Relaxed structures: PdTe2

In PdTe2, one Pd atom in 9 was replaced by Si or Ge. All runs used one cell of 27 atoms, in which the atoms and the lattice relaxed.

PdTe2 (P-3m1), relaxed in r2SCAN+D3(BJ)-ATM+SOC:
{"group": "P-3m1", "cell": {"a": 4.05, "c": 5.172}, "sites": [["Pd", "1a", 0, 0, 0], ["Te", "2d", "1/3", "2/3", 0.2666]]}

PdTe2 (P-3m1), relaxed in HSE12s:
{"group": "P-3m1", "cell": {"a": 4.056, "c": 5.11}, "sites": [["Pd", "1a", 0, 0, 0], ["Te", "2d", "1/3", "2/3", 0.7371]]}

Si substituting for Pd in PdTe2 (P-3m1), 1 in 9, relaxed in r2SCAN:
{"group": "R-3m", "cell": {"a": 12.143, "c": 15.979}, "sites": [["Pd", "6c", 0, 0, 0.3347], ["Pd", "18f", 0, 0.3303, 0], ["Si", "3a", 0, 0, 0], ["Te", "18h", 0.1097, 0.2194, 0.9105], ["Te", "18h", 0.1103, 0.5552, 0.2466], ["Te", "18h", 0.1108, 0.5554, 0.9151]]}

Si substituting for Pd in PdTe2 (P-3m1), 1 in 9, relaxed in PBEsol:
{"group": "R-3m", "cell": {"a": 12.07, "c": 15.34}, "sites": [["Pd", "6c", 0, 0, 0.3357], ["Pd", "18f", 0, 0.3309, 0], ["Si", "3a", 0, 0, 0], ["Te", "18h", 0.1103, 0.5552, 0.2427], ["Te", "18h", 0.1109, 0.2219, 0.2461], ["Te", "18h", 0.1111, 0.5555, 0.5745]]}

Si substituting for Pd in PdTe2 (P-3m1), 1 in 9, relaxed in r2SCAN+D3(BJ)-ATM+SOC:
{"group": "R-3m", "cell": {"a": 12.095, "c": 15.78}, "sites": [["Pd", "6c", 0, 0, 0.3354], ["Pd", "18f", 0, 0.3305, 0], ["Si", "3a", 0, 0, 0], ["Te", "18h", 0.11, 0.22, 0.9096], ["Te", "18h", 0.1103, 0.5551, 0.2443], ["Te", "18h", 0.1111, 0.2222, 0.2472]]}

Si substituting for Pd in PdTe2 (P-3m1), 1 in 9, relaxed in HSE06:
{"group": "R-3m", "cell": {"a": 12.096, "c": 15.69}, "sites": [["Pd", "6c", 0, 0, 0.3347], ["Pd", "18f", 0, 0.3299, 0], ["Si", "3a", 0, 0, 0], ["Te", "18h", 0.1094, 0.2187, 0.9099], ["Te", "18h", 0.1103, 0.5552, 0.2464], ["Te", "18h", 0.1106, 0.5553, 0.9151]]}

Si substituting for Pd in PdTe2 (P-3m1), 1 in 9, relaxed in HSE12s:
{"group": "R-3m", "cell": {"a": 12.088, "c": 15.656}, "sites": [["Pd", "6c", 0, 0, 0.3346], ["Pd", "18f", 0, 0.3299, 0], ["Si", "3a", 0, 0, 0], ["Te", "18h", 0.1093, 0.2185, 0.9099], ["Te", "18h", 0.1103, 0.5552, 0.2464], ["Te", "18h", 0.1105, 0.5553, 0.915]]}

Ge substituting for Pd in PdTe2 (P-3m1), 1 in 9, relaxed in r2SCAN:
{"group": "R-3m", "cell": {"a": 12.213, "c": 15.826}, "sites": [["Ge", "3a", 0, 0, 0], ["Pd", "6c", 0, 0, 0.3347], ["Pd", "18f", 0, 0.3324, 0], ["Te", "18h", 0.1049, 0.5524, 0.5744], ["Te", "18h", 0.1109, 0.5555, 0.2459], ["Te", "18h", 0.111, 0.222, 0.248]]}

Ge substituting for Pd in PdTe2 (P-3m1), 1 in 9, relaxed in PBEsol:
{"group": "R-3m", "cell": {"a": 12.122, "c": 15.302}, "sites": [["Ge", "3a", 0, 0, 0], ["Pd", "6c", 0, 0, 0.3351], ["Pd", "18f", 0, 0.3327, 0], ["Te", "18h", 0.1043, 0.5522, 0.5731], ["Te", "18h", 0.1107, 0.5553, 0.243], ["Te", "18h", 0.1107, 0.2214, 0.2455]]}

Ge substituting for Pd in PdTe2 (P-3m1), 1 in 9, relaxed in r2SCAN+D3(BJ)-ATM+SOC:
{"group": "R-3m", "cell": {"a": 12.16, "c": 15.656}, "sites": [["Ge", "3a", 0, 0, 0], ["Pd", "6c", 0, 0, 0.3351], ["Pd", "18f", 0, 0.3326, 0], ["Te", "18h", 0.1049, 0.5525, 0.574], ["Te", "18h", 0.1108, 0.5554, 0.2439], ["Te", "18h", 0.1108, 0.2217, 0.2464]]}

Ge substituting for Pd in PdTe2 (P-3m1), 1 in 9, relaxed in HSE06:
{"group": "R-3m", "cell": {"a": 12.165, "c": 15.577}, "sites": [["Ge", "3a", 0, 0, 0], ["Pd", "6c", 0, 0, 0.3348], ["Pd", "18f", 0, 0.3321, 0], ["Te", "18h", 0.1055, 0.5527, 0.5738], ["Te", "18h", 0.1107, 0.5554, 0.2462], ["Te", "18h", 0.111, 0.222, 0.2481]]}

Ge substituting for Pd in PdTe2 (P-3m1), 1 in 9, relaxed in HSE12s:
{"group": "R-3m", "cell": {"a": 12.158, "c": 15.534}, "sites": [["Ge", "3a", 0, 0, 0], ["Pd", "6c", 0, 0, 0.3348], ["Pd", "18f", 0, 0.3321, 0], ["Te", "18h", 0.1057, 0.5529, 0.5736], ["Te", "18h", 0.1106, 0.5553, 0.246], ["Te", "18h", 0.1109, 0.2219, 0.2481]]}
